AlPS3Se (P1)

The starting structure is a calculated one from the Open Quantum Materials Database.

Our DFT code relaxed the cell in r2SCAN, with our DFT code's soft PAW datasets, plane waves to 500 eV, Gaussian smearing of 0.02 eV. That geometry also served for the hybrid HSE06 (our DFT code). A copy was also relaxed with PBEsol (our DFT code).

Computing times, on virtual CPUs of a shared AMD EPYC server
Method | k-points | One run
r2SCAN (our DFT code) | 6×6×6 | 2.6 min on 1 CPU
PBEsol (our DFT code) | 6×6×6 | 91 s on 1 CPU
mBJ (VASP) | 6×6×6 | not given
MS-PBEl (VASP) | 6×6×6 | not given
PBEsol0 (VASP) | 3×3×4 | not given
HSE06 (our DFT code) | 3×3×4 | 62 s on 1 CPU
HSE06+BSE (VASP) | 6×6×6 | not given
One run is the wall time to compute the 6-atom cell from scratch, at fixed geometry with those k-points, plus any analysis of its bands, orbitals and charges, which differs between methods. The time of a method with +BSE in its name includes its semilocal bands and screening, but not the run whose gap it borrows.

The formation energy's elemental references include orthorhombic P and the S8 molecule.

Property | Method and value
Band gap (eV) | r2SCAN gives 2.35, HSE06 gives 3.03, PBEsol gives 1.72
Formation energy (eV/atom) | r2SCAN gives −0.649, PBEsol gives −0.527
Volume per atom (Å³) | r2SCAN gives 23.85, PBEsol gives 22.89
Mean static permittivity | r2SCAN gives 7.2, PBEsol gives 8.4
Bulk modulus (GPa) | PBEsol gives 23
Harmonic-mean electron mass (m_e) | r2SCAN gives 0.804, PBEsol gives 0.678

In r2SCAN the gap is indirect; the valence edge is mainly Se p and S p; the conduction edge is mainly S p and P s. Excitons were added by the Bethe-Salpeter equation (HSE06+BSE, in VASP), on r2SCAN bands moved rigidly to the gap of HSE06. In tests, such excitons' binding energies lay 10 to 90% above those of published calculations. The ions are held still. In a polar crystal their screening weakens the real binding, at times severalfold if it is well under 1 eV. The equation's k-mesh and limited bands can put its refractive index 5% off, or 10% near the absorption edge. HSE06's gap is often 1 to 3 eV too narrow in a wide-gap crystal, and about 1 eV in a thin film, which puts the excitons too low by as much, and an index up to 15% too high. In HSE06+BSE, the lowest direct exciton's binding energy is 0.50 eV and the mean refractive index at 589 nm is 2.51. The binding energy counts from the smallest direct gap, and that exciton is dark or weak.

At 0 K, r2SCAN finds no imaginary vibration at the zone centre.

data_AlPS3Se
_symmetry_space_group_name_H-M 'P1'
_symmetry_Int_Tables_number 1
_cell_length_a 5.64
_cell_length_b 5.745
_cell_length_c 5.917
_cell_angle_alpha 62.16
_cell_angle_beta 61.66
_cell_angle_gamma 89.98
loop_
_atom_site_label
_atom_site_fract_x
_atom_site_fract_y
_atom_site_fract_z
Al1 0.0004 0.0016 0.9981
P1 0.7444 0.2378 0.5059
S1 0.8451 0.9064 0.7503
S2 0.6515 0.1433 0.2566
S3 0.4033 0.3352 0.7507
Se1 0.1128 0.5926 0.2478

Al has 3 S at 2.28 and 1 Se at 2.40 Å; P has 3 S at 2.06 and 1 Se at 2.21 Å.